TaRu2 (Cmmm)

TaRu2 was derived from TaRh2 (Cmmm) by replacing Rh by Ru.

Structure relaxed by r2SCAN in our DFT code. Relaxed separately: the hybrid HSE06 (our DFT code), PBEsol (our DFT code) and the machine-learned potential PET-OMat-S.

Computing times, on virtual CPUs of a shared AMD EPYC server
Method | k-points | One run
r2SCAN (our DFT code) | 11×11×11 | 1.8 min on 1 CPU
r2SCAN (VASP) | 11×11×11 | not given
PBEsol (our DFT code) | 11×11×11 | 47 s on 1 CPU
OFR2 (VASP) | 11×11×11 | not given
r2SCAN (our DFT code, second run) | 11×11×11 | 57 s on 1 CPU
HSE06 (our DFT code) | 9×9×9 | 39 s on 8 CPUs
HSE12 (our DFT code) | 9×9×9 | 42 s on 8 CPUs
PET-OMat-S | n/a | under 1 s on 1 CPU
One run is the wall time to compute the 6-atom cell from scratch, at fixed geometry with those k-points, plus any analysis of its bands, orbitals and charges, which differs between methods.

HSE06 tends to make a metal's bands too wide and its moments too large, so a GGA is often nearer to measurement. The density of states is a broadened average over interpolated bands, and can be 20% or more from the value at the Fermi level itself.

Formation energy (eV/atom): r2SCAN gives −0.268, HSE06 gives −0.349, PBEsol gives −0.234, PET-OMat-S gives −0.240
Volume per atom (Å³): r2SCAN gives 14.95, HSE06 gives 14.80, PBEsol gives 14.74, PET-OMat-S gives 15.25
Bulk modulus (GPa): PBEsol gives 288, PET-OMat-S gives 252
Density of states at E_F (states/eV per atom): r2SCAN gives 0.93, HSE06 gives 0.70, PBEsol gives 0.96
Shear modulus (GPa): PBEsol gives 109, PET-OMat-S gives 95
Debye temperature from elasticity (K): PBEsol gives 375, PET-OMat-S gives 351
Highest phonon at Γ (cm⁻¹): r2SCAN gives 224, HSE06 gives 235, PBEsol gives 227, PET-OMat-S gives 208

It has no band gap in r2SCAN, and the states at the Fermi level are mainly Ru d. It has none in HSE06 or HSE12 either.

At 0 K, r2SCAN finds no imaginary vibration at the zone centre.

The crystal is orthorhombic (Cmmm). Its primitive cell in fractional coordinates:
a, b, c = 6.367, 6.367, 3.783 Å; α, β, γ = 90°, 90°, 144.21°
Ru 0 0 0
Ru 0.5 0.5 0.5
Ru 0.8361 0.1639 0.5
Ru 0.1639 0.8361 0.5
Ta 0.654 0.346 0
Ta 0.346 0.654 0